Relaxed structures: RbAg3Te2

Biaxial strain was applied to RbAg3Te2 in the (0001) plane. Positive strain is tensile. Indices refer to the conventional cell of the ordered crystal (P-3m1). The atoms and the rest of the lattice relaxed, so that the only stress is the imposed one.

RbAg3Te2 (P-3m1), relaxed in rMS-RPBEl (VASP):
{"group": "P-3m1", "cell": {"a": 6.101, "c": 7.626}, "sites": [["Ag", "3f", 0, 0.5, 0.5], ["Rb", "1a", 0, 0, 0], ["Te", "2d", "1/3", "2/3", 0.2384]]}

RbAg3Te2 (P-3m1), relaxed in LDA (SIESTA) (doubtful: it relaxed to a cell whose proportions differ from the given one's by over 8%):
{"group": "P-3m1", "cell": {"a": 5.85, "c": 6.298}, "sites": [["Ag", "3f", 0, 0.5, 0.5], ["Rb", "1a", 0, 0, 0], ["Te", "2d", "1/3", "2/3", 0.1724]]}

RbAg3Te2 (P-3m1), -0.8% biaxial strain in the (0001) plane, relaxed in r2SCAN (our DFT code):
{"group": "P-3m1", "cell": {"a": 5.868, "c": 7.335}, "sites": [["Ag", "3f", 0, 0.5, 0.5], ["Rb", "1a", 0, 0, 0], ["Te", "2d", "1/3", "2/3", 0.2164]]}

RbAg3Te2 (P-3m1), -0.8% biaxial strain in the (0001) plane, relaxed in PBEsol (our DFT code):
{"group": "P-3m1", "cell": {"a": 5.83, "c": 6.98}, "sites": [["Ag", "3f", 0, 0.5, 0.5], ["Rb", "1a", 0, 0, 0], ["Te", "2d", "1/3", "2/3", 0.2061]]}

RbAg3Te2 (P-3m1), -0.8% biaxial strain in the (0001) plane, relaxed in r2SCAN+D4 (our DFT code):
{"group": "P-3m1", "cell": {"a": 5.84, "c": 7.147}, "sites": [["Ag", "3f", 0, 0.5, 0.5], ["Rb", "1a", 0, 0, 0], ["Te", "2d", "1/3", "2/3", 0.2089]]}

RbAg3Te2 (P-3m1), -0.8% biaxial strain in the (0001) plane, relaxed in rMS-RPBEl (VASP):
{"group": "P-3m1", "cell": {"a": 6.053, "c": 7.72}, "sites": [["Ag", "3f", 0, 0.5, 0.5], ["Rb", "1a", 0, 0, 0], ["Te", "2d", "1/3", "2/3", 0.2397]]}

RbAg3Te2 (P-3m1), -0.8% biaxial strain in the (0001) plane, relaxed in LDA (SIESTA) (doubtful: it relaxed to a cell whose proportions differ from the given one's by over 8%):
{"group": "P-3m1", "cell": {"a": 5.804, "c": 6.384}, "sites": [["Ag", "3f", 0, 0.5, 0.5], ["Rb", "1a", 0, 0, 0], ["Te", "2d", "1/3", "2/3", 0.1748]]}

RbAg3Te2 (P-3m1), +0.8% biaxial strain in the (0001) plane, relaxed in r2SCAN (our DFT code):
{"group": "P-3m1", "cell": {"a": 5.962, "c": 7.152}, "sites": [["Ag", "3f", 0, 0.5, 0.5], ["Rb", "1a", 0, 0, 0], ["Te", "2d", "1/3", "2/3", 0.213]]}

RbAg3Te2 (P-3m1), +0.8% biaxial strain in the (0001) plane, relaxed in PBEsol (our DFT code):
{"group": "P-3m1", "cell": {"a": 5.924, "c": 6.793}, "sites": [["Ag", "3f", 0, 0.5, 0.5], ["Rb", "1a", 0, 0, 0], ["Te", "2d", "1/3", "2/3", 0.202]]}

RbAg3Te2 (P-3m1), +0.8% biaxial strain in the (0001) plane, relaxed in r2SCAN+D4 (our DFT code):
{"group": "P-3m1", "cell": {"a": 5.934, "c": 6.954}, "sites": [["Ag", "3f", 0, 0.5, 0.5], ["Rb", "1a", 0, 0, 0], ["Te", "2d", "1/3", "2/3", 0.2047]]}

RbAg3Te2 (P-3m1), +0.8% biaxial strain in the (0001) plane, relaxed in rMS-RPBEl (VASP):
{"group": "P-3m1", "cell": {"a": 6.151, "c": 7.534}, "sites": [["Ag", "3f", 0, 0.5, 0.5], ["Rb", "1a", 0, 0, 0], ["Te", "2d", "1/3", "2/3", 0.2372]]}

RbAg3Te2 (P-3m1), +0.8% biaxial strain in the (0001) plane, relaxed in LDA (SIESTA) (doubtful: it relaxed to a cell whose proportions differ from the given one's by over 8%):
{"group": "P-3m1", "cell": {"a": 5.898, "c": 6.192}, "sites": [["Ag", "3f", 0, 0.5, 0.5], ["Rb", "1a", 0, 0, 0], ["Te", "2d", "1/3", "2/3", 0.169]]}

RbAg3Te2 (P-3m1), +1.6% biaxial strain in the (0001) plane, relaxed in r2SCAN (our DFT code):
{"group": "P-3m1", "cell": {"a": 6.01, "c": 7.061}, "sites": [["Ag", "3f", 0, 0.5, 0.5], ["Rb", "1a", 0, 0, 0], ["Te", "2d", "1/3", "2/3", 0.2112]]}

RbAg3Te2 (P-3m1), +1.6% biaxial strain in the (0001) plane, relaxed in PBEsol (our DFT code):
{"group": "P-3m1", "cell": {"a": 5.971, "c": 6.701}, "sites": [["Ag", "3f", 0, 0.5, 0.5], ["Rb", "1a", 0, 0, 0], ["Te", "2d", "1/3", "2/3", 0.1998]]}

RbAg3Te2 (P-3m1), +1.6% biaxial strain in the (0001) plane, relaxed in r2SCAN+D4 (our DFT code):
{"group": "P-3m1", "cell": {"a": 5.981, "c": 6.857}, "sites": [["Ag", "3f", 0, 0.5, 0.5], ["Rb", "1a", 0, 0, 0], ["Te", "2d", "1/3", "2/3", 0.2025]]}

RbAg3Te2 (P-3m1), +1.6% biaxial strain in the (0001) plane, relaxed in rMS-RPBEl (VASP):
{"group": "P-3m1", "cell": {"a": 6.199, "c": 7.457}, "sites": [["Ag", "3f", 0, 0.5, 0.5], ["Rb", "1a", 0, 0, 0], ["Te", "2d", "1/3", "2/3", 0.2364]]}

RbAg3Te2 (P-3m1), +1.6% biaxial strain in the (0001) plane, relaxed in LDA (SIESTA) (doubtful: it relaxed to a cell whose proportions differ from the given one's by over 8%):
{"group": "P-3m1", "cell": {"a": 5.944, "c": 6.078}, "sites": [["Ag", "3f", 0, 0.5, 0.5], ["Rb", "1a", 0, 0, 0], ["Te", "2d", "1/3", "2/3", 0.1651]]}

RbAg3Te2 (P-3m1), +1.6% biaxial strain in the (0001) plane, other dimensions held, relaxed in r2SCAN (our DFT code):
{"group": "P-3m1", "cell": {"a": 6.01, "c": 7.244}, "sites": [["Ag", "3f", 0, 0.5, 0.5], ["Rb", "1a", 0, 0, 0], ["Te", "2d", "1/3", "2/3", 0.2178]]}

RbAg3Te2 (P-3m1), +1.6% biaxial strain in the (0001) plane, other dimensions held, relaxed in PBEsol (our DFT code):
{"group": "P-3m1", "cell": {"a": 5.971, "c": 6.886}, "sites": [["Ag", "3f", 0, 0.5, 0.5], ["Rb", "1a", 0, 0, 0], ["Te", "2d", "1/3", "2/3", 0.2074]]}

RbAg3Te2 (P-3m1), +1.6% biaxial strain in the (0001) plane, other dimensions held, relaxed in r2SCAN+D4 (our DFT code):
{"group": "P-3m1", "cell": {"a": 5.981, "c": 7.051}, "sites": [["Ag", "3f", 0, 0.5, 0.5], ["Rb", "1a", 0, 0, 0], ["Te", "2d", "1/3", "2/3", 0.2099]]}

RbAg3Te2 (P-3m1), +1.6% biaxial strain in the (0001) plane, other dimensions held, relaxed in rMS-RPBEl (VASP):
{"group": "P-3m1", "cell": {"a": 6.199, "c": 7.625}, "sites": [["Ag", "3f", 0, 0.5, 0.5], ["Rb", "1a", 0, 0, 0], ["Te", "2d", "1/3", "2/3", 0.2418]]}

RbAg3Te2 (P-3m1), +1.6% biaxial strain in the (0001) plane, other dimensions held, relaxed in LDA (SIESTA) (doubtful: it relaxed to a cell whose proportions differ from the given one's by over 8%):
{"group": "P-3m1", "cell": {"a": 5.944, "c": 6.297}, "sites": [["Ag", "3f", 0, 0.5, 0.5], ["Rb", "1a", 0, 0, 0], ["Te", "2d", "1/3", "2/3", 0.1756]]}
